Relaxed structures: CdSnSb2

In CdSnSb2, one Sn atom in 7 was replaced by Al, Ga or Bi. All runs used one cell of 28 atoms, in which the atoms and the lattice relaxed.

Al substituting for Sn in CdSnSb2 (R3m), 1 in 7, relaxed in PBEsol:
{"group": "R3", "cell": {"a": 12.112, "c": 22.364}, "sites": [["Al", "3a", 0, 0, 0.0057], ["Cd", "3a", 0, 0, 0.4916], ["Cd", "9b", 0.0449, 0.8118, 0.1584], ["Cd", "9b", 0.1409, 0.4276, 0.4951], ["Sb", "3a", 0, 0, 0.1226], ["Sb", "3a", 0, 0, 0.6202], ["Sb", "9b", 0.0462, 0.8095, 0.7975], ["Sb", "9b", 0.0487, 0.8101, 0.2868], ["Sb", "9b", 0.143, 0.427, 0.1306], ["Sb", "9b", 0.1512, 0.4392, 0.6225], ["Sn", "9b", 0.0506, 0.8099, 0.6729], ["Sn", "9b", 0.1415, 0.4254, 0.0062]]}

Ga substituting for Sn in CdSnSb2 (R3m), 1 in 7, relaxed in PBEsol:
{"group": "R3", "cell": {"a": 12.112, "c": 22.338}, "sites": [["Cd", "3a", 0, 0, 0.4915], ["Cd", "9b", 0.045, 0.8115, 0.1583], ["Cd", "9b", 0.1412, 0.4281, 0.4952], ["Ga", "3a", 0, 0, 0.0066], ["Sb", "3a", 0, 0, 0.123], ["Sb", "3a", 0, 0, 0.6201], ["Sb", "9b", 0.0462, 0.8095, 0.7972], ["Sb", "9b", 0.0486, 0.8102, 0.2868], ["Sb", "9b", 0.1427, 0.427, 0.1308], ["Sb", "9b", 0.1526, 0.441, 0.6226], ["Sn", "9b", 0.0511, 0.81, 0.6726], ["Sn", "9b", 0.141, 0.4248, 0.0061]]}

Bi substituting for Sn in CdSnSb2 (R3m), 1 in 7, relaxed in PBEsol:
{"group": "R3", "cell": {"a": 12.29, "c": 22.245}, "sites": [["Bi", "3a", 0, 0, 0.0033], ["Cd", "3a", 0, 0, 0.4921], ["Cd", "9b", 0.0486, 0.809, 0.1563], ["Cd", "9b", 0.1425, 0.4272, 0.4915], ["Sb", "3a", 0, 0, 0.1348], ["Sb", "3a", 0, 0, 0.6214], ["Sb", "9b", 0.0434, 0.8063, 0.2864], ["Sb", "9b", 0.0481, 0.8106, 0.7997], ["Sb", "9b", 0.1305, 0.4117, 0.6205], ["Sb", "9b", 0.1432, 0.4298, 0.1313], ["Sn", "9b", 0.0438, 0.8097, 0.6743], ["Sn", "9b", 0.1421, 0.4337, 0.006]]}
